Trigonal Ti3Cr3C2N4 from first principles

The starting structure is that of TiN (Fm-3m), with 1/2 of the Ti replaced by Cr and 1/3 of the N replaced by C in one ordered arrangement.

The geometry is from LDA (VASP, 520 eV cutoff) under symmetry constraints. Values from the machine-learned potential MACE-MPA-0 follow a separate relaxation.

Computing times, on virtual CPUs of a shared server
Method | Work | Runs | Total CPU time
MACE-MPA-0 | 2 cells of 12 to 36 atoms, relaxed, some with phonons and elastic constants | 96 | 1.4 min
This crystal was computed as one of a series. A total includes any relaxation, mostly from another method's geometry, and further runs for band edges, spin states, other properties or references, whose cells and meshes can differ.

The formation energy's elemental references include diamond-cubic C. The density of states is a broadened average over interpolated bands, and can be 20% or more from the value at the Fermi level itself. The spins were started parallel, and another order may lie lower.

The crystal is trigonal (P3m1). Its primitive cell in extended XYZ format, in Å:
12
Lattice="2.9218 0 0 -1.4609 2.5303 0 0 0 13.9927" pbc="T T T"
C 0 1.687 5.744
C 0 0 10.439
N 1.461 0.843 1.113
N 0 0 3.467
N 1.461 0.843 8.181
N 0 1.687 12.893
Ti 0 1.687 2.301
Ti 0 0 6.985
Ti 1.461 0.843 11.667
Cr 0 0 0.064
Cr 1.461 0.843 4.712
Cr 0 1.687 9.394

Property | LDA | MACE-MPA-0
Formation energy (eV/atom) | −1.108 | −0.886
Bulk modulus (GPa) | n/a | 223
Density of states within 0.4 eV of E_F (states/eV per atom) | 0.70 | n/a

With 17×17×3 k-points in place of 12×12×2, LDA converged to another spin state. LDA in the program GPAW has no result, as it didn't converge within the allowed steps.

At 0 K, MACE-MPA-0 finds no imaginary vibration in a supercell of 48 atoms.